Relaxed structures: SbNO2F6

In SbNO2F6, every F atom was replaced by H or Cl. Each began in the structure of SbNO2F6, and the atoms and the lattice relaxed within its symmetry.

SbNO2F6 (Cmmm), relaxed in r2SCAN+D3(BJ) (VASP) (doubtful):
{"group": "Cmmm", "cell": {"a": 6.795, "b": 6.843, "c": 5.552}, "sites": [["F", "4i", 0, 0.2757, 0], ["F", "8o", 0.1938, 0, 0.2463], ["N", "2c", 0, 0.5, 0.5], ["O", "4j", 0, 0.3349, 0.5], ["Sb", "2a", 0, 0, 0]]}

SbNO2F6 (Cmmm), relaxed in rev-vdW-DF2 (VASP):
{"group": "Cmmm", "cell": {"a": 6.907, "b": 6.973, "c": 5.607}, "sites": [["F", "4i", 0, 0.2739, 0], ["F", "8o", 0.1932, 0, 0.2467], ["N", "2c", 0, 0.5, 0.5], ["O", "4j", 0, 0.3369, 0.5], ["Sb", "2a", 0, 0, 0]]}

SbNO2H6 (Cmmm), unstable to distortion according to a learned potential, relaxed in r2SCAN+D3(BJ) (VASP) (doubtful):
{"group": "Cmmm", "cell": {"a": 5.123, "b": 6.461, "c": 6.163}, "sites": [["H", "4g", 0.0898, 0.5, 0], ["H", "8n", 0, 0.1921, 0.2027], ["N", "2c", 0, 0.5, 0.5], ["O", "4h", 0.231, 0.5, 0.5], ["Sb", "2a", 0, 0, 0]]}

SbNO2H6 (Cmmm), unstable to distortion according to a learned potential, relaxed in rev-vdW-DF2 (VASP):
{"group": "Cmmm", "cell": {"a": 5.248, "b": 6.515, "c": 6.178}, "sites": [["H", "4g", 0.0841, 0.5, 0], ["H", "8n", 0, 0.1926, 0.2049], ["N", "2c", 0, 0.5, 0.5], ["O", "4h", 0.2274, 0.5, 0.5], ["Sb", "2a", 0, 0, 0]]}

SbNO2Cl6 (Cmmm), unstable to distortion according to a learned potential, relaxed in r2SCAN+D3(BJ) (VASP) (doubtful):
{"group": "Cmmm", "cell": {"a": 7.837, "b": 8.942, "c": 6.75}, "sites": [["Cl", "4g", 0.1987, 0.5, 0], ["Cl", "8n", 0, 0.1858, 0.2552], ["N", "2c", 0, 0.5, 0.5], ["O", "4h", 0.145, 0.5, 0.5], ["Sb", "2a", 0, 0, 0]]}

SbNO2Cl6 (Cmmm), unstable to distortion according to a learned potential, relaxed in rev-vdW-DF2 (VASP):
{"group": "Cmmm", "cell": {"a": 7.814, "b": 9.019, "c": 6.782}, "sites": [["Cl", "4g", 0.1948, 0.5, 0], ["Cl", "8n", 0, 0.1856, 0.2575], ["N", "2c", 0, 0.5, 0.5], ["O", "4h", 0.1467, 0.5, 0.5], ["Sb", "2a", 0, 0, 0]]}
